Relaxed structures: BAs

Sheets with different numbers of (0001) layers were taken from layered BAs, stacked as in the bulk. Each sheet stands free in vacuum, and its atoms and in-plane lattice relaxed.

A sheet of BAs (P63/mmc), 1 layer, relaxed in rev-vdW-DF2 (VASP):
2
Lattice="3.3875 0 0 -1.6937 2.9337 0 0 0 13" pbc="T T F"
B 0 0 6.5
As 0 1.956 6.5

A sheet of BAs (P63/mmc), 2 layers, relaxed in rev-vdW-DF2 (VASP):
4
Lattice="3.3877 0 0 -1.6939 2.9339 0 0 0 16.6529" pbc="T T F"
B 0 0 6.508
As 0 1.956 6.495
B 0 0 10.145
As 1.694 0.978 10.158

A sheet of BAs (P63/mmc), 3 layers, relaxed in rev-vdW-DF2 (VASP):
6
Lattice="3.3877 0 0 -1.6939 2.9339 0 0 0 20.3058" pbc="T T F"
B 0 0 6.501
As 0 1.956 6.493
B 0 0 10.153
As 1.694 0.978 10.153
B 0 0 13.805
As 0 1.956 13.813

A sheet of BAs (P63/mmc), 4 layers, relaxed in rev-vdW-DF2 (VASP):
8
Lattice="3.3879 0 0 -1.694 2.934 0 0 0 23.9586" pbc="T T F"
B 0 0 6.5
As 0 1.956 6.49
B 0 0 10.146
As 1.694 0.978 10.151
B 0 0 13.813
As 0 1.956 13.808
B 0 0 17.459
As 1.694 0.978 17.468
